Relaxed structures: LiGa3

In LiGa3, one Li atom in 8 was replaced by Zr or Hf. All runs used one cell of 32 atoms, in which the atoms and the lattice relaxed.

Zr substituting for Li in LiGa3 (Pm-3m), 1 in 8, relaxed in r2SCAN (VASP):
{"group": "Pm-3m", "cell": {"a": 8.02}, "sites": [["Ga", "12i", 0, 0.256, 0.256], ["Ga", "12j", 0.2502, 0.2502, 0.5], ["Li", "1b", 0.5, 0.5, 0.5], ["Li", "3c", 0, 0.5, 0.5], ["Li", "3d", 0, 0, 0.5], ["Zr", "1a", 0, 0, 0]]}

Zr substituting for Li in LiGa3 (Pm-3m), 1 in 8, relaxed in PBEsol (GPAW):
{"group": "Pm-3m", "cell": {"a": 8.038}, "sites": [["Ga", "12i", 0, 0.2547, 0.2547], ["Ga", "12j", 0.2504, 0.2504, 0.5], ["Li", "1b", 0.5, 0.5, 0.5], ["Li", "3c", 0, 0.5, 0.5], ["Li", "3d", 0, 0, 0.5], ["Zr", "1a", 0, 0, 0]]}

Hf substituting for Li in LiGa3 (Pm-3m), 1 in 8, relaxed in r2SCAN (VASP):
{"group": "Pm-3m", "cell": {"a": 8.011}, "sites": [["Ga", "12i", 0, 0.2547, 0.2547], ["Ga", "12j", 0.25, 0.25, 0.5], ["Hf", "1a", 0, 0, 0], ["Li", "1b", 0.5, 0.5, 0.5], ["Li", "3c", 0, 0.5, 0.5], ["Li", "3d", 0, 0, 0.5]]}

Hf substituting for Li in LiGa3 (Pm-3m), 1 in 8, relaxed in PBEsol (GPAW):
{"group": "Pm-3m", "cell": {"a": 8.038}, "sites": [["Ga", "12i", 0, 0.254, 0.254], ["Ga", "12j", 0.2502, 0.2502, 0.5], ["Hf", "1a", 0, 0, 0], ["Li", "1b", 0.5, 0.5, 0.5], ["Li", "3c", 0, 0.5, 0.5], ["Li", "3d", 0, 0, 0.5]]}
